Relaxed structures: Co2C

Films of Co2C with (001) faces were cut to different thicknesses. Each has the bulk's composition, and bare surfaces. The in-plane lattice was held at the bulk's, and all atoms relaxed.

The (001) surface of Co2C (Pnnm), 4.3 Å film, spin-polarized, relaxed in PBEsol (GPAW):
9
Lattice="4.3129 0 0 0 4.3294 0 0 0 15.8437" pbc="T T F"
C 0 0 6.485
Co 1.526 0.965 6.623
Co 2.787 3.364 6.623
Co 3.718 1.084 7.922
C 2.156 2.165 7.922
Co 0.595 3.246 7.922
Co 1.526 0.965 9.22
Co 2.787 3.364 9.22
C 0 0 9.358

The (001) surface of Co2C (Pnnm), 5.7 Å film, spin-polarized, relaxed in PBEsol (GPAW):
12
Lattice="4.3129 0 0 0 4.3294 0 0 0 17.2655" pbc="T T F"
C 0 0 6.487
Co 1.519 0.976 6.608
Co 2.794 3.353 6.608
Co 3.708 1.069 7.905
C 2.156 2.165 7.902
Co 0.605 3.26 7.905
C 0 0 9.364
Co 1.552 1.095 9.361
Co 2.761 3.234 9.361
Co 3.676 1.189 10.657
Co 0.637 3.141 10.657
C 2.156 2.165 10.779

The (001) surface of Co2C (Pnnm), 7.1 Å film, spin-polarized, relaxed in PBEsol (GPAW):
15
Lattice="4.3129 0 0 0 4.3294 0 0 0 18.6873" pbc="T T F"
C 0 0 6.48
Co 1.519 0.973 6.617
Co 2.794 3.357 6.617
Co 3.706 1.068 7.9
C 2.156 2.165 7.91
Co 0.607 3.262 7.9
C 0 0 9.344
Co 1.543 1.094 9.344
Co 2.77 3.236 9.344
Co 3.706 1.068 10.787
C 2.156 2.165 10.778
Co 0.607 3.262 10.787
Co 1.519 0.973 12.07
Co 2.794 3.357 12.07
C 0 0 12.207
